Relaxed structures: Sc2V2PtCu

In Sc2V2PtCu, every Pt atom was replaced by Co, Pd or Ir. Each began in the structure of Sc2V2PtCu, and the atoms and the lattice relaxed within its symmetry.

Sc2V2PtCu (P4/mmm), unstable to distortion according to a learned potential, relaxed in PBEsol (GPAW):
{"group": "P4/mmm", "cell": {"a": 3.058, "c": 10.251}, "sites": [["Cu", "1a", 0, 0, 0], ["Pt", "1d", 0.5, 0.5, 0.5], ["Sc", "2h", 0.5, 0.5, 0.172], ["V", "2g", 0, 0, 0.3522]]}

Sc2V2CoCu (P4/mmm), spin-polarized, unstable to distortion according to a learned potential, relaxed in PBEsol (GPAW) (doubtful):
{"group": "P4/mmm", "cell": {"a": 2.931, "c": 10.407}, "sites": [["Co", "1d", 0.5, 0.5, 0.5], ["Cu", "1a", 0, 0, 0], ["Sc", "2h", 0.5, 0.5, 0.1796], ["V", "2g", 0, 0, 0.3658]]}
